Relaxed structures: Ca2AlSi

Films of Ca2AlSi with (010) faces were cut to different thicknesses. Each has the bulk's composition, and bare surfaces. Indices refer to the conventional cell of the ordered crystal (Amm2). The in-plane lattice was held at the bulk's, and all atoms relaxed.

Ca2AlSi (Amm2), relaxed in PBEsol (our DFT code):
{"group": "Amm2", "cell": {"a": 4.098, "b": 4.433, "c": 11.114}, "sites": [["Al", "2a", 0, 0, 0.297], ["Ca", "2a", 0, 0, 0.0004], ["Ca", "2b", 0.5, 0, 0.7157], ["Si", "2b", 0.5, 0, 0.4301]]}

Ca2AlSi (Amm2), relaxed in r2SCAN+D3(BJ)-ATM (our DFT code):
{"group": "Amm2", "cell": {"a": 4.115, "b": 4.474, "c": 11.135}, "sites": [["Al", "2a", 0, 0, 0.2975], ["Ca", "2a", 0, 0, 0.0001], ["Ca", "2b", 0.5, 0, 0.7161], ["Si", "2b", 0.5, 0, 0.4294]]}

Ca2AlSi (Amm2), relaxed in LDA (CP2K):
{"group": "Amm2", "cell": {"a": 4.06, "b": 4.394, "c": 11.025}, "sites": [["Al", "2a", 0, 0, 0.2973], ["Ca", "2a", 0, 0, 0.0005], ["Ca", "2b", 0.5, 0, 0.7154], ["Si", "2b", 0.5, 0, 0.4299]]}

The (010) surface of Ca2AlSi (Amm2), 6.6 Å film, relaxed in r2SCAN (our DFT code):
12
Lattice="4.1305 0 0 0 11.1938 0 0 0 17.4331" pbc="T T F"
Al 0 2.148 6.403
Ca 2.065 8.939 6.489
Si 2.065 0.82 6.598
Ca 0 5.528 6.62
Ca 2.065 3.135 8.717
Si 2.065 6.388 8.717
Al 0 7.915 8.717
Ca 0 11.17 8.717
Si 2.065 0.82 10.835
Ca 0 5.528 10.813
Ca 2.065 8.939 10.944
Al 0 2.148 11.03

The (010) surface of Ca2AlSi (Amm2), 6.6 Å film, relaxed in PBEsol (our DFT code):
12
Lattice="4.098 0 0 0 11.114 0 0 0 17.4331" pbc="T T F"
Al 0 2.15 6.431
Ca 2.049 8.871 6.526
Si 2.049 0.806 6.641
Ca 0 5.485 6.64
Ca 2.049 3.118 8.717
Si 2.049 6.332 8.717
Al 0 7.863 8.717
Ca 0 11.084 8.717
Si 2.049 0.806 10.793
Ca 0 5.485 10.793
Ca 2.049 8.871 10.907
Al 0 2.15 11.002

The (010) surface of Ca2AlSi (Amm2), 6.6 Å film, relaxed in r2SCAN+D3(BJ)-ATM (our DFT code):
12
Lattice="4.1147 0 0 0 11.1353 0 0 0 17.4331" pbc="T T F"
Al 0 2.142 6.405
Ca 2.057 8.889 6.491
Si 2.057 0.814 6.603
Ca 0 5.499 6.617
Ca 2.057 3.124 8.717
Si 2.057 6.349 8.717
Al 0 7.873 8.717
Ca 0 11.11 8.717
Si 2.057 0.814 10.83
Ca 0 5.499 10.816
Ca 2.057 8.889 10.942
Al 0 2.142 11.028

The (010) surface of Ca2AlSi (Amm2), 6.6 Å film, relaxed in LDA (CP2K):
12
Lattice="4.0604 0 0 0 11.0241 0 0 0 17.4331" pbc="T T F"
Al 0 2.134 6.471
Ca 2.03 8.801 6.531
Ca 0 5.439 6.642
Si 2.03 0.801 6.667
Ca 2.03 3.104 8.717
Si 2.03 6.283 8.717
Al 0 7.793 8.717
Ca 0 10.984 8.717
Si 2.03 0.801 10.766
Ca 0 5.439 10.791
Ca 2.03 8.801 10.903
Al 0 2.134 10.962

The (010) surface of Ca2AlSi (Amm2), 11.1 Å film, relaxed in r2SCAN (our DFT code):
20
Lattice="4.1305 0 0 0 11.1938 0 0 0 21.8663" pbc="T T F"
Al 0 2.121 6.33
Ca 2.065 8.999 6.444
Ca 0 5.472 6.547
Si 2.065 0.817 6.589
Ca 2.065 3.13 8.642
Si 2.065 6.392 8.622
Al 0 7.883 8.555
Ca 0 0.011 8.731
Si 2.065 0.818 10.933
Al 0 2.297 10.933
Ca 0 5.63 10.933
Ca 2.065 8.742 10.933
Ca 0 0.011 13.135
Ca 2.065 3.13 13.224
Si 2.065 6.392 13.244
Al 0 7.883 13.311
Si 2.065 0.817 15.277
Ca 0 5.472 15.319
Ca 2.065 8.999 15.422
Al 0 2.121 15.536

The (010) surface of Ca2AlSi (Amm2), 11.1 Å film, relaxed in PBEsol (our DFT code):
20
Lattice="4.098 0 0 0 11.114 0 0 0 21.8663" pbc="T T F"
Al 0 2.121 6.393
Ca 2.049 8.926 6.507
Ca 0 5.436 6.601
Si 2.049 0.797 6.66
Al 0 7.837 8.599
Ca 2.049 3.114 8.668
Si 2.049 6.339 8.653
Ca 0 0.004 8.761
Si 2.049 0.805 10.933
Al 0 2.291 10.933
Ca 0 5.585 10.933
Ca 2.049 8.688 10.933
Ca 0 0.004 13.105
Ca 2.049 3.114 13.198
Si 2.049 6.339 13.213
Al 0 7.837 13.267
Si 2.049 0.797 15.206
Ca 0 5.436 15.265
Ca 2.049 8.926 15.359
Al 0 2.121 15.473

The (010) surface of Ca2AlSi (Amm2), 11.1 Å film, relaxed in r2SCAN+D3(BJ)-ATM (our DFT code):
20
Lattice="4.1147 0 0 0 11.1353 0 0 0 21.8663" pbc="T T F"
Al 0 2.114 6.345
Ca 2.057 8.947 6.455
Si 2.057 0.811 6.608
Ca 0 5.446 6.555
Si 2.057 6.355 8.634
Al 0 7.843 8.569
Ca 0 0.008 8.742
Ca 2.057 3.12 8.654
Si 2.057 0.811 10.933
Al 0 2.288 10.933
Ca 0 5.597 10.933
Ca 2.057 8.7 10.933
Ca 0 0.008 13.124
Ca 2.057 3.12 13.212
Si 2.057 6.355 13.232
Al 0 7.843 13.297
Si 2.057 0.811 15.258
Ca 0 5.446 15.311
Ca 2.057 8.947 15.411
Al 0 2.114 15.521

The (010) surface of Ca2AlSi (Amm2), 11.1 Å film, relaxed in LDA (CP2K):
20
Lattice="4.0604 0 0 0 11.0241 0 0 0 21.8663" pbc="T T F"
Al 0 2.107 6.462
Ca 2.03 8.849 6.533
Ca 0 5.395 6.621
Si 2.03 0.791 6.715
Al 0 7.767 8.623
Ca 2.03 3.104 8.693
Si 2.03 6.288 8.674
Ca 0 11.018 8.787
Si 2.03 0.803 10.933
Al 0 2.27 10.933
Ca 0 5.534 10.933
Ca 2.03 8.619 10.933
Ca 0 11.018 13.079
Ca 2.03 3.104 13.173
Si 2.03 6.288 13.192
Al 0 7.767 13.244
Si 2.03 0.791 15.151
Ca 0 5.395 15.245
Ca 2.03 8.849 15.333
Al 0 2.107 15.404

The (010) surface of Ca2AlSi (Amm2), 15.5 Å film, relaxed in r2SCAN (our DFT code):
28
Lattice="4.1305 0 0 0 11.1938 0 0 0 26.2994" pbc="T T F"
Al 0 2.115 6.335
Ca 2.065 8.988 6.382
Ca 0 5.473 6.492
Si 2.065 0.808 6.59
Al 0 7.877 8.493
Ca 2.065 3.144 8.617
Si 2.065 6.379 8.574
Ca 0 -0.001 8.712
Si 2.065 0.816 10.946
Al 0 2.282 10.907
Ca 0 5.62 10.856
Ca 2.065 8.756 10.86
Ca 0 0.018 13.15
Ca 2.065 3.18 13.15
Si 2.065 6.409 13.15
Al 0 7.871 13.15
Si 2.065 0.816 15.353
Al 0 2.282 15.392
Ca 0 5.62 15.444
Ca 2.065 8.756 15.44
Ca 0 -0.001 17.587
Ca 2.065 3.144 17.683
Si 2.065 6.379 17.725
Al 0 7.877 17.806
Si 2.065 0.808 19.71
Ca 0 5.473 19.807
Ca 2.065 8.988 19.917
Al 0 2.115 19.964

The (010) surface of Ca2AlSi (Amm2), 15.5 Å film, relaxed in PBEsol (our DFT code):
28
Lattice="4.098 0 0 0 11.114 0 0 0 26.2994" pbc="T T F"
Al 0 2.114 6.428
Ca 2.049 8.917 6.483
Ca 0 5.434 6.582
Si 2.049 0.79 6.691
Si 2.049 6.327 8.64
Al 0 7.831 8.574
Ca 2.049 3.126 8.677
Ca 0 11.108 8.775
Al 0 2.275 10.94
Ca 0 5.572 10.889
Ca 2.049 8.705 10.896
Si 2.049 0.8 10.978
Ca 0 0.013 13.15
Ca 2.049 3.164 13.15
Si 2.049 6.351 13.15
Al 0 7.824 13.15
Si 2.049 0.8 15.322
Al 0 2.275 15.36
Ca 0 5.572 15.41
Ca 2.049 8.705 15.403
Ca 0 11.108 17.525
Ca 2.049 3.126 17.622
Si 2.049 6.327 17.659
Al 0 7.831 17.725
Si 2.049 0.79 19.609
Ca 0 5.434 19.717
Ca 2.049 8.917 19.817
Al 0 2.114 19.872

The (010) surface of Ca2AlSi (Amm2), 15.5 Å film, relaxed in r2SCAN+D3(BJ)-ATM (our DFT code):
28
Lattice="4.1147 0 0 0 11.1353 0 0 0 26.2994" pbc="T T F"
Al 0 2.108 6.365
Ca 2.057 8.935 6.407
Ca 0 5.446 6.514
Si 2.057 0.802 6.623
Al 0 7.837 8.52
Ca 2.057 3.133 8.644
Si 2.057 6.342 8.599
Ca 0 11.131 8.737
Al 0 2.273 10.922
Ca 0 5.588 10.87
Ca 2.057 8.714 10.873
Si 2.057 0.809 10.959
Ca 0 0.013 13.15
Ca 2.057 3.169 13.15
Si 2.057 6.373 13.15
Al 0 7.834 13.15
Si 2.057 0.809 15.341
Al 0 2.273 15.377
Ca 0 5.588 15.43
Ca 2.057 8.714 15.427
Ca 0 11.131 17.562
Ca 2.057 3.133 17.655
Si 2.057 6.342 17.7
Al 0 7.837 17.779
Si 2.057 0.802 19.676
Ca 0 5.446 19.786
Al 0 2.108 19.935
Ca 2.057 8.935 19.892

The (010) surface of Ca2AlSi (Amm2), 15.5 Å film, relaxed in LDA (CP2K):
28
Lattice="4.0604 0 0 0 11.0241 0 0 0 26.2994" pbc="T T F"
Al 0 2.1 6.509
Ca 2.03 8.844 6.528
Ca 0 5.391 6.621
Si 2.03 0.785 6.76
Al 0 7.762 8.615
Ca 2.03 3.112 8.719
Si 2.03 6.278 8.679
Ca 0 11.01 8.818
Ca 0 5.526 10.912
Ca 2.03 8.635 10.917
Si 2.03 0.796 10.997
Al 0 2.253 10.956
Ca 0 0.007 13.15
Ca 2.03 3.144 13.15
Si 2.03 6.3 13.15
Al 0 7.756 13.15
Si 2.03 0.796 15.302
Al 0 2.253 15.344
Ca 0 5.526 15.388
Ca 2.03 8.635 15.382
Ca 0 11.01 17.481
Ca 2.03 3.112 17.581
Si 2.03 6.278 17.62
Al 0 7.762 17.684
Si 2.03 0.785 19.539
Ca 0 5.391 19.679
Al 0 2.1 19.791
Ca 2.03 8.844 19.771

The (010) surface of Ca2AlSi (Amm2), 19.9 Å film, relaxed in r2SCAN (our DFT code):
36
Lattice="4.1305 0 0 0 11.1938 0 0 0 30.7325" pbc="T T F"
Al 0 2.116 6.302
Ca 2.065 8.99 6.356
Ca 0 5.467 6.456
Si 2.065 0.809 6.559
Si 2.065 6.377 8.526
Al 0 7.873 8.466
Ca 2.065 3.137 8.59
Ca 0 11.19 8.682
Ca 0 5.617 10.814
Ca 2.065 8.75 10.828
Si 2.065 0.804 10.917
Al 0 2.276 10.888
Ca 0 0.012 13.122
Ca 2.065 3.183 13.12
Si 2.065 6.401 13.09
Al 0 7.87 13.112
Si 2.065 0.814 15.366
Al 0 2.278 15.366
Ca 0 5.607 15.366
Ca 2.065 8.79 15.366
Ca 0 0.012 17.61
Ca 2.065 3.183 17.612
Si 2.065 6.401 17.643
Al 0 7.87 17.62
Si 2.065 0.804 19.816
Al 0 2.276 19.845
Ca 0 5.617 19.919
Ca 2.065 8.75 19.904
Ca 2.065 3.137 22.143
Ca 0 11.19 22.051
Si 2.065 6.377 22.206
Al 0 7.873 22.266
Si 2.065 0.809 24.173
Ca 0 5.467 24.276
Al 0 2.116 24.43
Ca 2.065 8.99 24.377

The (010) surface of Ca2AlSi (Amm2), 19.9 Å film, relaxed in PBEsol (our DFT code):
36
Lattice="4.098 0 0 0 11.114 0 0 0 30.7325" pbc="T T F"
Al 0 2.113 6.427
Ca 2.049 8.919 6.49
Ca 0 5.428 6.581
Si 2.049 0.79 6.694
Si 2.049 6.325 8.628
Al 0 7.827 8.58
Ca 2.049 3.119 8.683
Ca 0 11.105 8.779
Ca 0 5.571 10.883
Ca 2.049 8.698 10.899
Si 2.049 0.79 10.983
Al 0 2.27 10.953
Si 2.049 6.344 13.124
Ca 0 0.008 13.156
Ca 2.049 3.166 13.153
Al 0 7.823 13.15
Si 2.049 0.798 15.366
Al 0 2.27 15.366
Ca 0 5.559 15.366
Ca 2.049 8.738 15.366
Ca 0 0.008 17.576
Ca 2.049 3.166 17.579
Si 2.049 6.344 17.608
Al 0 7.823 17.582
Si 2.049 0.79 19.75
Al 0 2.27 19.78
Ca 0 5.571 19.85
Ca 2.049 8.698 19.833
Ca 2.049 3.119 22.049
Ca 0 11.105 21.954
Si 2.049 6.325 22.105
Al 0 7.827 22.152
Si 2.049 0.79 24.039
Ca 0 5.428 24.151
Ca 2.049 8.919 24.242
Al 0 2.113 24.305

The (010) surface of Ca2AlSi (Amm2), 19.9 Å film, relaxed in r2SCAN+D3(BJ)-ATM (our DFT code):
36
Lattice="4.1147 0 0 0 11.1353 0 0 0 30.7325" pbc="T T F"
Al 0 2.109 6.345
Ca 2.057 8.938 6.396
Ca 0 5.44 6.493
Si 2.057 0.803 6.606
Al 0 7.834 8.508
Ca 2.057 3.126 8.631
Si 2.057 6.34 8.567
Ca 0 11.128 8.721
Ca 0 5.584 10.842
Si 2.057 0.797 10.943
Al 0 2.268 10.916
Ca 2.057 8.708 10.855
Ca 0 0.008 13.136
Ca 2.057 3.171 13.135
Si 2.057 6.365 13.104
Al 0 7.833 13.127
Si 2.057 0.807 15.366
Al 0 2.269 15.366
Ca 0 5.574 15.366
Ca 2.057 8.749 15.366
Ca 0 0.008 17.596
Ca 2.057 3.171 17.598
Si 2.057 6.365 17.629
Al 0 7.833 17.606
Si 2.057 0.797 19.79
Al 0 2.268 19.817
Ca 0 5.584 19.89
Ca 2.057 8.708 19.877
Ca 0 11.128 22.012
Ca 2.057 3.126 22.102
Si 2.057 6.34 22.166
Al 0 7.834 22.224
Si 2.057 0.803 24.127
Ca 0 5.44 24.24
Ca 2.057 8.938 24.337
Al 0 2.109 24.387

The (010) surface of Ca2AlSi (Amm2), 19.9 Å film, relaxed in LDA (CP2K):
36
Lattice="4.0604 0 0 0 11.0241 0 0 0 30.7325" pbc="T T F"
Al 0 2.098 6.531
Ca 0 5.386 6.64
Ca 2.03 8.845 6.554
Si 2.03 0.784 6.785
Al 0 7.759 8.64
Ca 2.03 3.105 8.745
Si 2.03 6.277 8.687
Ca 0 11.008 8.843
Ca 0 5.523 10.922
Ca 2.03 8.63 10.937
Si 2.03 0.787 11.026
Al 0 2.248 10.991
Si 2.03 6.294 13.146
Ca 0 0.004 13.176
Ca 2.03 3.146 13.172
Al 0 7.755 13.166
Si 2.03 0.793 15.366
Al 0 2.247 15.366
Ca 0 5.514 15.366
Ca 2.03 8.667 15.366
Ca 0 0.004 17.557
Ca 2.03 3.146 17.56
Si 2.03 6.294 17.586
Al 0 7.755 17.567
Si 2.03 0.787 19.706
Al 0 2.248 19.742
Ca 0 5.523 19.81
Ca 2.03 8.63 19.795
Ca 0 11.008 21.889
Ca 2.03 3.105 21.988
Si 2.03 6.277 22.046
Al 0 7.759 22.092
Si 2.03 0.784 23.948
Ca 0 5.386 24.093
Al 0 2.098 24.202
Ca 2.03 8.845 24.178
